Relaxed structures: TiSn2PtSe8

In TiSn2PtSe8, every Se atom was replaced by S or Te. Each began in the structure of TiSn2PtSe8, and the atoms and the lattice relaxed within its symmetry.

TiSn2PtSe8 (Cm), relaxed in rev-vdW-DF2 (VASP):
{"group": "Cm", "cell": {"a": 23.637, "b": 3.776, "c": 6.638, "beta": 106.11}, "sites": [["Pt", "2a", 0.4999, 0.5, 0.0044], ["Se", "2a", 0.0613, 0.5, 0.2125], ["Se", "2a", 0.0658, 0, 0.7602], ["Se", "2a", 0.1828, 0, 0.5248], ["Se", "2a", 0.184, 0.5, 0.9975], ["Se", "2a", 0.3143, 0, 0.9533], ["Se", "2a", 0.3199, 0.5, 0.51], ["Se", "2a", 0.4332, 0.5, 0.2464], ["Se", "2a", 0.4387, 0, 0.7965], ["Sn", "2a", 0.2537, 0, 0.249], ["Sn", "2a", 0.4995, 0, 0.5022], ["Ti", "2a", 0.247, 0.5, 0.7432]]}

TiSn2PtS8 (Cm), relaxed in rev-vdW-DF2 (VASP):
{"group": "Cm", "cell": {"a": 23.018, "b": 3.594, "c": 6.291, "beta": 105.69}, "sites": [["Pt", "2a", 0.0002, 0, 0.998], ["S", "2a", 0.0593, 0.5, 0.9089], ["S", "2a", 0.0635, 0, 0.3712], ["S", "2a", 0.1856, 0, 0.8416], ["S", "2a", 0.186, 0.5, 0.3656], ["S", "2a", 0.3118, 0, 0.6687], ["S", "2a", 0.316, 0.5, 0.1331], ["S", "2a", 0.4364, 0.5, 0.6252], ["S", "2a", 0.4412, 0, 0.0869], ["Sn", "2a", 0.2524, 0, 0.255], ["Sn", "2a", 0.4999, 0, 0.4986], ["Ti", "2a", 0.2475, 0.5, 0.7472]]}

TiSn2PtTe8 (Cm), relaxed in rev-vdW-DF2 (VASP):
{"group": "Cm", "cell": {"a": 24.172, "b": 4.041, "c": 7.345, "beta": 105.24}, "sites": [["Pt", "2a", 0.0003, 0, 0.9954], ["Sn", "2a", 0.001, 0.5, 0.4995], ["Sn", "2a", 0.2471, 0.5, 0.7412], ["Te", "2a", 0.0639, 0.5, 0.1986], ["Te", "2a", 0.071, 0, 0.7597], ["Te", "2a", 0.1726, 0, 0.4764], ["Te", "2a", 0.1847, 0.5, 0.0489], ["Te", "2a", 0.318, 0, 0.0133], ["Te", "2a", 0.3216, 0.5, 0.4703], ["Te", "2a", 0.4313, 0.5, 0.2374], ["Te", "2a", 0.4369, 0, 0.7942], ["Ti", "2a", 0.2516, 0, 0.2649]]}

TiSn2PtS8 (Cm), held on the lattice of TiSn2PtSe8, relaxed in r2SCAN+rVV10 (VASP):
{"group": "Cm", "cell": {"a": 24.404, "b": 3.746, "c": 6.558, "beta": 105.56}, "sites": [["Pt", "2a", 0.0002, 0, 0.0018], ["S", "2a", 0.0532, 0.5, 0.1993], ["S", "2a", 0.0567, 0, 0.7493], ["S", "2a", 0.1921, 0.5, 0.0154], ["S", "2a", 0.193, 0, 0.5391], ["S", "2a", 0.3055, 0, 0.9526], ["S", "2a", 0.3084, 0.5, 0.4814], ["S", "2a", 0.4437, 0.5, 0.2545], ["S", "2a", 0.4473, 0, 0.8043], ["Sn", "2a", 0.0003, 0.5, 0.5017], ["Sn", "2a", 0.2495, 0, 0.2503], ["Ti", "2a", 0.2501, 0.5, 0.7502]]}

TiSn2PtS8 (Cm), held on the lattice of TiSn2PtSe8, relaxed in rev-vdW-DF2 (VASP):
{"group": "Cm", "cell": {"a": 23.632, "b": 3.776, "c": 6.638, "beta": 106.1}, "sites": [["Pt", "2a", 0.0002, 0, 0.0021], ["S", "2a", 0.0551, 0.5, 0.1995], ["S", "2a", 0.0588, 0, 0.7534], ["S", "2a", 0.1903, 0.5, 0.0079], ["S", "2a", 0.1908, 0, 0.5381], ["S", "2a", 0.3073, 0, 0.9502], ["S", "2a", 0.311, 0.5, 0.4914], ["S", "2a", 0.4413, 0.5, 0.2505], ["S", "2a", 0.4453, 0, 0.8052], ["Sn", "2a", 0.0001, 0.5, 0.5016], ["Sn", "2a", 0.2505, 0, 0.2506], ["Ti", "2a", 0.2491, 0.5, 0.7496]]}
